Relaxed structures: NbZn2Al

In NbZn2Al, every Al atom was replaced by Mg, Si or Ga. Each began in the structure of NbZn2Al, and the atoms and the lattice relaxed within its symmetry.

NbZn2Al (P4/mmm), relaxed in optB86b-vdW (VASP):
{"group": "P4/mmm", "cell": {"a": 3.899, "c": 3.984}, "sites": [["Al", "1c", 0.5, 0.5, 0], ["Nb", "1a", 0, 0, 0], ["Zn", "2e", 0, 0.5, 0.5]]}

NbZn2Al (P4/mmm), relaxed in rMS-RPBEl (VASP):
{"group": "P4/mmm", "cell": {"a": 3.892, "c": 3.974}, "sites": [["Al", "1c", 0.5, 0.5, 0], ["Nb", "1a", 0, 0, 0], ["Zn", "2e", 0, 0.5, 0.5]]}

NbZn2Mg (P4/mmm), relaxed in PBEsol (our DFT code):
{"group": "P4/mmm", "cell": {"a": 4.077, "c": 3.796}, "sites": [["Mg", "1c", 0.5, 0.5, 0], ["Nb", "1a", 0, 0, 0], ["Zn", "2e", 0, 0.5, 0.5]]}

NbZn2Mg (P4/mmm), relaxed in optB86b-vdW (VASP):
{"group": "P4/mmm", "cell": {"a": 4.1, "c": 3.831}, "sites": [["Mg", "1c", 0.5, 0.5, 0], ["Nb", "1a", 0, 0, 0], ["Zn", "2e", 0, 0.5, 0.5]]}

NbZn2Mg (P4/mmm), relaxed in rMS-RPBEl (VASP):
{"group": "P4/mmm", "cell": {"a": 4.126, "c": 3.82}, "sites": [["Mg", "1c", 0.5, 0.5, 0], ["Nb", "1a", 0, 0, 0], ["Zn", "2e", 0, 0.5, 0.5]]}

NbZn2Si (P4/mmm), relaxed in PBEsol (our DFT code):
{"group": "P4/mmm", "cell": {"a": 3.736, "c": 4.1}, "sites": [["Nb", "1a", 0, 0, 0], ["Si", "1c", 0.5, 0.5, 0], ["Zn", "2e", 0, 0.5, 0.5]]}

NbZn2Si (P4/mmm), relaxed in optB86b-vdW (VASP):
{"group": "P4/mmm", "cell": {"a": 3.768, "c": 4.151}, "sites": [["Nb", "1a", 0, 0, 0], ["Si", "1c", 0.5, 0.5, 0], ["Zn", "2e", 0, 0.5, 0.5]]}

NbZn2Si (P4/mmm), relaxed in rMS-RPBEl (VASP):
{"group": "P4/mmm", "cell": {"a": 3.77, "c": 4.113}, "sites": [["Nb", "1a", 0, 0, 0], ["Si", "1c", 0.5, 0.5, 0], ["Zn", "2e", 0, 0.5, 0.5]]}

NbZn2Ga (P4/mmm), relaxed in optB86b-vdW (VASP):
{"group": "P4/mmm", "cell": {"a": 3.88, "c": 4.005}, "sites": [["Ga", "1c", 0.5, 0.5, 0], ["Nb", "1a", 0, 0, 0], ["Zn", "2e", 0, 0.5, 0.5]]}

NbZn2Ga (P4/mmm), relaxed in rMS-RPBEl (VASP):
{"group": "P4/mmm", "cell": {"a": 3.871, "c": 4.0}, "sites": [["Ga", "1c", 0.5, 0.5, 0], ["Nb", "1a", 0, 0, 0], ["Zn", "2e", 0, 0.5, 0.5]]}

NbZn2Mg (P4/mmm), held on the lattice of NbZn2Al, relaxed in r2SCAN (our DFT code):
{"group": "P4/mmm", "cell": {"a": 3.89, "c": 3.972}, "sites": [["Mg", "1c", 0.5, 0.5, 0], ["Nb", "1a", 0, 0, 0], ["Zn", "2e", 0, 0.5, 0.5]]}

NbZn2Mg (P4/mmm), held on the lattice of NbZn2Al, relaxed in PBEsol (our DFT code):
{"group": "P4/mmm", "cell": {"a": 3.873, "c": 3.944}, "sites": [["Mg", "1c", 0.5, 0.5, 0], ["Nb", "1a", 0, 0, 0], ["Zn", "2e", 0, 0.5, 0.5]]}

NbZn2Mg (P4/mmm), held on the lattice of NbZn2Al, relaxed in optB86b-vdW (VASP):
{"group": "P4/mmm", "cell": {"a": 3.899, "c": 3.984}, "sites": [["Mg", "1c", 0.5, 0.5, 0], ["Nb", "1a", 0, 0, 0], ["Zn", "2e", 0, 0.5, 0.5]]}

NbZn2Mg (P4/mmm), held on the lattice of NbZn2Al, relaxed in rMS-RPBEl (VASP):
{"group": "P4/mmm", "cell": {"a": 3.892, "c": 3.974}, "sites": [["Mg", "1c", 0.5, 0.5, 0], ["Nb", "1a", 0, 0, 0], ["Zn", "2e", 0, 0.5, 0.5]]}
